NbW2CrN2 (P4mm)

NbW2CrN2 was built from TiW2CrN2 (P4mm; itself made from NbCrN by substitution) by replacing Ti by Nb.

The geometry is from r2SCAN (VASP, 520 eV cutoff) under symmetry constraints. Single-point runs followed with RPA@r2SCAN (VASP). Values from PBEsol (VASP) and the machine-learned potential MACE-MPA-0 follow a separate relaxation.

Computing times, on virtual CPUs of a shared Intel Xeon server
Method | k-points | One run
r2SCAN (VASP) | 12×12×5 | not given
r2SCAN (GPAW) | 12×12×5 | 5.7 min on 6 CPUs
PBEsol (VASP) | 12×12×5 | not given
r2SCAN+rVV10 (VASP) | 12×12×5 | not given
OFR2 (VASP) | 12×12×5 | not given
RPA@r2SCAN (VASP) | n/a | not given
MACE-MPA-0 | n/a | under 1 s on 1 CPU
PBEsol+DMFT (w2dynamics) | 18×18×8 | not given
One run is the wall time to compute the 6-atom cell from scratch, at fixed geometry with those k-points, plus any analysis of its bands, orbitals and charges, which differs between methods. The RPA's time for a cell covers about twenty starts of its program, on the primitive cell and several k-meshes, which count as one run. DMFT's k-points and times are for primitive cells, which can have fewer atoms, and one run covers its bands and all the iterations of its loop.

The properties listed below are for a state with no moment on Cr. The RPA's numerical error is about 5 meV per atom in a crystal with a clear gap and 15 in one without, or at times three times that, so it doesn't resolve smaller differences. Its formation energies count from magnetic elements whose own energies can be 0.1 to 0.2 eV per atom off. The density of states is a broadened average over interpolated bands, and can be 20% or more from the value at the Fermi level itself.

The crystal is tetragonal (P4mm). Its primitive cell in extended XYZ format, in Å:
6
Lattice="3.0243 0 0 0 3.0243 0 0 0 7.5713" pbc="T T T"
N 0 0 1.001
N 1.512 1.512 6.647
Nb 0 0 6.3
Cr 0 0 2.985
W 1.512 1.512 4.447
W 1.512 1.512 1.333

At 0 K, MACE-MPA-0 finds no imaginary vibration in a supercell of 24 atoms.

Method | Formation energy (eV/atom) | Volume per atom (Å³) | Bulk modulus (GPa) | Density of states at E_F (states/eV per atom)
r2SCAN | −0.490 | 11.54 | n/a | 0.33
PBEsol | −0.584 | 11.34 | n/a | 0.34
RPA@r2SCAN | −0.456 | n/a | n/a | n/a
MACE-MPA-0 | −0.452 | 11.58 | 319 | n/a

It has no band gap in r2SCAN, and the states at the Fermi level are mainly W d, Nb d and Cr d. Dynamical mean-field theory (PBEsol+DMFT in w2dynamics; U = 5.7 eV and J = 0.7 eV on Cr d; U = 3.1 eV and J = 0.48 eV on Nb d; a static U of 6 eV on N p) describes the paramagnet at 600 K. Such results depend on U and J, and some true Mott insulators stay metals. The paramagnet is a Fermi liquid. It has a mass enhancement of 1.1 and no large unscreened d moment.